Tetragonal WTa2Pt from first principles

This crystal was derived from WMo2Pt (P4/mmm; itself made from Mo3Pt by substitution) by replacing Mo by Ta.

PBEsol: plane-wave DFT, gave the structure
PET-OMat-S: machine-learned potential, relaxed for itself

Computing times, on virtual CPUs of a shared Intel Xeon (Granite Rapids) server
Method | k-points | One run
PBEsol | 9×9×9 | 28 s on 1 CPU
r2SCAN | 9×9×9 | 19 s on 1 CPU
PET-OMat-S | n/a | under 1 s on 1 CPU
One run is the wall time to compute the 4-atom cell from scratch, at fixed geometry with those k-points, plus any analysis of its bands, orbitals and charges, which differs between methods.

The cell's proportions changed by 32% as it relaxed. A machine-learned potential finds that this structure, once disturbed, distorts and gains at least 15 meV per atom. The plasma energy is the unscreened one, from the bands' slopes on the Fermi surface, which was sampled on a fine grid of its own, and not on the k-mesh. It is not the plasmon's energy, which is shifted by transitions between bands. Among metals that have been measured, Drude fits to optical data mostly come within 10% of such values for simple and noble metals. They are up to about 40% lower for transition metals and their compounds, and lower still for strongly correlated ones. The mean over directions is a root mean square. Spin-orbit coupling can matter with Pt, Ta and W: in tests on metals with 5d elements, it lowered the plasma energy by 5% typically and 17% at most. The product ρλ of resistivity and mean free path follows from the Fermi surface alone, which was sampled on a fine grid of its own, and not on the k-mesh. It assumes one mean free path λ for all electrons, and gives neither ρ nor λ by itself. The smaller it is, the less resistivity a thin film's or wire's surfaces add. As a guide to real films it is rough: among metals that have been measured, fits to resistivity against thickness match it for some, and are larger for most, at times tenfold. The mean over directions is a harmonic one. Spin-orbit coupling can matter with Pt, Ta and W: in tests on W and Pt, it raised ρλ by 10 to 25%.

The crystal is tetragonal (P4/mmm). Its primitive cell in extended XYZ format, in Å:
4
Lattice="4.4063 0 0 0 4.4063 0 0 0 3.3834" pbc="T T T"
Ta 0 2.203 1.692
Ta 2.203 0 1.692
W 2.203 2.203 0
Pt 0 0 0

Formation energy (eV/atom): PBEsol gives −0.281, PET-OMat-S gives −0.281
Volume per atom (Å³): PBEsol gives 16.42, PET-OMat-S gives 16.97
Drude plasma energy (mean over directions), in eV: PBEsol gives 5.07
Resistivity times mean free path, ρλ (mean over directions), in 10⁻¹⁶ Ω m²: PBEsol gives 9.52

It has no band gap in PBEsol.

At 0 K, PBEsol finds no imaginary vibration at the zone centre, though PET-OMat-S finds it unstable, with imaginary vibration in a supercell of 64 atoms (down to 73i cm⁻¹).